Relaxed structures: Sc2InN3

One point defect at a time was put into Sc2InN3: Sc vacancy; Sc-on-In antisite. The perfect cell has 30 atoms. Its lattice was held, and the atoms relaxed.

A neutral Sc vacancy in Sc2InN3 (Immm), 30-atom cell, spin-polarized, relaxed in PBE:
29
Lattice="4.8743 2.2915 -4.8377 4.8743 2.2915 4.8377 6.499 -4.583 0" pbc="T T T"
Sc 9.756 -0.054 -3.225
Sc 6.491 0.054 -3.225
N 9.75 -2.321 -3.128
N 6.497 2.321 -3.128
Sc 8.064 -2.333 -1.658
N 4.885 0.038 -1.687
N 8.124 0 -1.701
N 11.363 -0.038 -1.687
Sc 8.184 2.333 -1.658
Sc 4.874 2.291 -1.528
N 9.6 -2.282 -0.101
N 6.647 2.282 -0.101
N 6.472 -2.301 -0.02
In 6.485 0.041 0.028
In 9.762 -0.041 0.028
N 9.775 2.301 -0.02
In 12.929 -0.062 0.063
In 3.319 0.062 0.063
Sc 8.168 -2.307 1.605
Sc 8.08 2.307 1.605
N 4.901 -0.171 1.696
N 8.124 0 1.699
N 11.347 0.171 1.696
N 9.624 -2.273 3.243
Sc 6.486 0.041 3.194
Sc 9.762 -0.041 3.194
N 6.624 2.273 3.243
In 4.874 2.291 4.736
N 8.124 0 4.829

A neutral Sc-on-In antisite in Sc2InN3 (Immm), 30-atom cell, relaxed in PBE:
{"group": "C2/m", "cell": {"a": 10.772, "b": 9.675, "c": 7.952, "beta": 119.63}, "sites": [["In", "4i", 0.1031, 0.5, 0.4036], ["In", "4i", 0.1986, 0, 0.8019], ["N", "2c", 0, 0, 0.5], ["N", "4h", 0, 0.3241, 0.5], ["N", "4i", 0.0995, 0.5, 0.8984], ["N", "4i", 0.1928, 0, 0.2888], ["N", "8j", 0.0979, 0.1735, 0.904], ["N", "8j", 0.2013, 0.3247, 0.3015], ["Sc", "2a", 0, 0, 0], ["Sc", "4g", 0, 0.3328, 0], ["Sc", "8j", 0.0997, 0.1674, 0.3995], ["Sc", "8j", 0.2005, 0.3328, 0.8011]]}
